Relaxed structures: VSn

In VSn, every V atom was replaced by Ti, Nb or Ta. Each began in the structure of VSn, and the atoms and the lattice relaxed within its symmetry.

VSn (I4/mmm), relaxed in r2SCAN (VASP):
{"group": "I4/mmm", "cell": {"a": 3.198, "c": 14.908}, "sites": [["Sn", "4e", 0, 0, 0.4037], ["V", "4e", 0, 0, 0.211]]}

TiSn (I4/mmm), unstable to distortion according to a learned potential, relaxed in r2SCAN (VASP):
{"group": "I4/mmm", "cell": {"a": 3.369, "c": 15.238}, "sites": [["Sn", "4e", 0, 0, 0.4044], ["Ti", "4e", 0, 0, 0.2013]]}

NbSn (I4/mmm), relaxed in r2SCAN (VASP):
{"group": "I4/mmm", "cell": {"a": 3.464, "c": 15.054}, "sites": [["Nb", "4e", 0, 0, 0.2015], ["Sn", "4e", 0, 0, 0.4029]]}

NbSn (I4/mmm), relaxed in PBEsol (ABINIT):
{"group": "I4/mmm", "cell": {"a": 3.427, "c": 15.016}, "sites": [["Nb", "4e", 0, 0, 0.2032], ["Sn", "4e", 0, 0, 0.4038]]}

TaSn (I4/mmm), relaxed in r2SCAN (VASP):
{"group": "I4/mmm", "cell": {"a": 3.449, "c": 15.109}, "sites": [["Sn", "4e", 0, 0, 0.4041], ["Ta", "4e", 0, 0, 0.2026]]}

TaSn (I4/mmm), held on the lattice of VSn, relaxed in r2SCAN (VASP):
{"group": "I4/mmm", "cell": {"a": 3.198, "c": 14.902}, "sites": [["Sn", "4e", 0, 0, 0.4105], ["Ta", "4e", 0, 0, 0.2008]]}
